Relaxed structures: BeCd2SeTe2

One point defect at a time was put into BeCd2SeTe2: Cd-on-Te antisite (next to 4 Cd); Te vacancy (next to 2 Be and 2 Cd). The perfect cell has 30 atoms. Its lattice was held, and the atoms relaxed.

A neutral Cd-on-Te antisite (next to 4 Cd) in BeCd2SeTe2 (Imm2), 30-atom cell, relaxed in r2SCAN (VASP):
30
Lattice="-4.2979 -8.481 0 8.5958 -4.2405 0 -2.149 6.3608 9.3992" pbc="T T T"
Cd 4.298 -4.241 0.056
Te -1.737 -8.574 1.503
Te -2.561 -4.148 1.503
Cd 2.149 -8.481 1.661
Te 2.052 -4.63 1.745
Te 6.544 -3.851 1.745
Cd -2.149 -6.361 3.229
Cd 2.129 -2.246 3.333
Cd -2.129 -1.994 3.333
Cd 2.184 -6.83 3.81
Cd 6.411 -1.651 3.81
Se -0.108 -6.402 5.009
Se 0 -2.12 4.965
Se 0.108 2.162 5.009
Se 4.419 -6.361 5.096
Se 4.177 -2.12 5.096
Be -0.022 -4.354 6.071
Be 4.298 -4.241 6.125
Be 0.022 0.114 6.071
Be -4.232 -4.243 6.189
Be 4.232 0.002 6.189
Te 2.138 -4.37 7.339
Te -2.138 0.13 7.339
Te -2.117 -4.348 7.434
Te 2.117 0.108 7.434
Te 6.447 0 7.486
Cd 1.616 -2.161 8.883
Cd -1.616 -2.08 8.883
Cd -6.289 -2.109 9.37
Cd -2.307 2.109 9.37

A neutral Cd-on-Te antisite (next to 4 Cd) in BeCd2SeTe2 (Imm2), 30-atom cell, relaxed in PBEsol (VASP):
30
Lattice="-4.2639 -8.413 0 8.5278 -4.2065 0 -2.1319 6.3097 9.2928" pbc="T T T"
Cd 4.264 -4.206 0.067
Te -1.715 -8.508 1.479
Te -2.549 -4.112 1.479
Cd 2.132 -8.413 1.638
Te 2.034 -4.61 1.732
Te 6.493 -3.803 1.732
Cd -2.132 -6.31 3.185
Cd 2.118 -2.235 3.285
Cd -2.118 -1.971 3.285
Cd 2.168 -6.787 3.782
Cd 6.36 -1.626 3.782
Se 0 -2.103 4.911
Se -0.113 -6.342 4.955
Se 4.392 -6.311 5.048
Se 4.135 -2.102 5.048
Se 0.113 2.136 4.955
Be -0.024 -4.291 5.995
Be 0.024 0.085 5.995
Be -4.207 -4.215 6.113
Be 4.264 -4.206 6.056
Be 4.207 0.008 6.113
Te -2.102 -4.323 7.348
Te 2.119 -4.346 7.251
Te -2.119 0.139 7.251
Te 2.102 0.116 7.348
Te 6.396 0 7.399
Cd -1.614 -2.062 8.777
Cd 1.614 -2.144 8.777
Cd -6.241 -2.094 9.272
Cd -2.287 2.094 9.272

A neutral Te vacancy (next to 2 Be and 2 Cd) in BeCd2SeTe2 (Imm2), 30-atom cell, relaxed in r2SCAN (VASP):
29
Lattice="-4.2979 -8.481 0 8.5958 -4.2405 0 -2.149 6.3608 9.3992" pbc="T T T"
Cd 4.298 -4.241 0.001
Te 2.149 -8.481 1.561
Te -2.381 -8.429 1.606
Te -1.917 -4.293 1.606
Te 2.013 -4.324 1.605
Te 6.583 -4.157 1.605
Cd -2.217 -2.104 3.286
Cd 2.217 -2.137 3.286
Cd 2.065 -6.462 3.476
Cd -2.149 -6.361 3.515
Cd 6.531 -2.019 3.476
Se 4.316 -6.266 5.014
Se 4.28 -2.215 5.014
Se 0 -2.12 5.018
Se -0.018 -6.757 5.103
Se 0.018 2.517 5.103
Be -3.76 -4.009 5.82
Be 3.76 -0.231 5.82
Be 4.298 -4.241 6.181
Be 0.088 -3.784 6.463
Be -0.088 -0.456 6.463
Te 2.172 -4.487 7.504
Te -2.172 0.246 7.504
Te -2.044 -4.129 7.559
Te 2.044 -0.112 7.559
Cd -2.086 2.879 8.889
Cd -2.212 5.602 8.889
Cd 2.292 -2.352 9.376
Cd -2.292 -1.889 9.376

A neutral Te vacancy (next to 2 Be and 2 Cd) in BeCd2SeTe2 (Imm2), 30-atom cell, relaxed in PBEsol (VASP):
29
Lattice="-4.2639 -8.413 0 8.5278 -4.2065 0 -2.1319 6.3097 9.2928" pbc="T T T"
Cd 4.264 -4.206 0.067
Te -2.32 -8.399 1.546
Te -1.944 -4.22 1.546
Te 2.132 -8.413 1.596
Te 1.967 -4.222 1.604
Te 6.561 -4.191 1.604
Cd -2.132 -6.31 3.362
Cd 2.142 -6.333 3.421
Cd -2.121 -2.123 3.353
Cd 2.121 -2.083 3.353
Cd 6.386 -2.08 3.421
Se -0.011 -6.403 5.032
Se 4.294 -6.354 5.026
Se 0 -2.103 5.028
Se 4.234 -2.059 5.026
Se 0.011 2.197 5.032
Be -3.775 -4.187 5.849
Be 3.775 -0.019 5.849
Be 0.051 -4.165 6.161
Be 4.264 -4.206 6.167
Be -0.051 -0.041 6.161
Te 2.154 -4.467 7.422
Te -2.154 0.26 7.422
Te -2.021 -4.158 7.489
Te 2.021 -0.049 7.489
Cd -2.11 2.846 8.767
Cd -2.153 5.567 8.767
Cd 2.219 -2.309 9.223
Cd -2.219 -1.898 9.223
